Relaxed structures: Y3Sc2Sb3

In Y3Sc2Sb3, one Y atom in 12 was replaced by Ti, Er or Lu. All runs used one cell of 32 atoms, in which the atoms and the lattice relaxed.

Lu substituting for Y in Y3Sc2Sb3 (P63/mcm), 1 in 12, relaxed in r2SCAN:
{"group": "Amm2", "cell": {"a": 12.24, "b": 15.17, "c": 8.776}, "sites": [["Lu", "2b", 0.5, 0, 0.2495], ["Sb", "2a", 0, 0, 0.6061], ["Sb", "2b", 0.5, 0, 0.6046], ["Sb", "4c", 0.2513, 0, 0.3932], ["Sb", "4d", 0, 0.1967, 0.1964], ["Sb", "4e", 0.5, 0.1949, 0.1982], ["Sb", "8f", 0.25, 0.1967, 0.8034], ["Sc", "8f", 0.1253, 0.1666, 0.4997], ["Sc", "8f", 0.3753, 0.1673, 0.5006], ["Y", "2a", 0, 0, 0.2484], ["Y", "4c", 0.2498, 0, 0.7504], ["Y", "4d", 0, 0.1243, 0.8755], ["Y", "4e", 0.5, 0.1239, 0.8761], ["Y", "8f", 0.2508, 0.1239, 0.1242]]}

Lu substituting for Y in Y3Sc2Sb3 (P63/mcm), 1 in 12, relaxed in PBEsol:
{"group": "Amm2", "cell": {"a": 12.04, "b": 15.002, "c": 8.679}, "sites": [["Lu", "2b", 0.5, 0, 0.2472], ["Sb", "2a", 0, 0, 0.6042], ["Sb", "2b", 0.5, 0, 0.6028], ["Sb", "4c", 0.2512, 0, 0.3951], ["Sb", "4d", 0, 0.1976, 0.1974], ["Sb", "4e", 0.5, 0.1961, 0.199], ["Sb", "8f", 0.25, 0.1976, 0.8025], ["Sc", "8f", 0.1252, 0.1666, 0.4998], ["Sc", "8f", 0.3753, 0.1673, 0.5006], ["Y", "2a", 0, 0, 0.2468], ["Y", "4c", 0.2499, 0, 0.7521], ["Y", "4d", 0, 0.1234, 0.8764], ["Y", "4e", 0.5, 0.123, 0.877], ["Y", "8f", 0.2507, 0.123, 0.1234]]}

Lu substituting for Y in Y3Sc2Sb3 (P63/mcm), 1 in 12, relaxed in HSE06:
{"group": "Amm2", "cell": {"a": 12.219, "b": 15.118, "c": 8.738}, "sites": [["Lu", "2a", 0, 0, 0.2483], ["Sb", "2a", 0, 0, 0.6039], ["Sb", "2b", 0.5, 0, 0.6053], ["Sb", "4c", 0.2491, 0, 0.3942], ["Sb", "4d", 0, 0.1959, 0.1984], ["Sb", "4e", 0.5, 0.1972, 0.197], ["Sb", "8f", 0.2501, 0.1971, 0.803], ["Sc", "8f", 0.1248, 0.1673, 0.5006], ["Sc", "8f", 0.3748, 0.1665, 0.4998], ["Y", "2b", 0.5, 0, 0.2483], ["Y", "4c", 0.2502, 0, 0.7507], ["Y", "4d", 0, 0.1239, 0.8759], ["Y", "4e", 0.5, 0.1242, 0.8756], ["Y", "8f", 0.2494, 0.124, 0.1243]]}
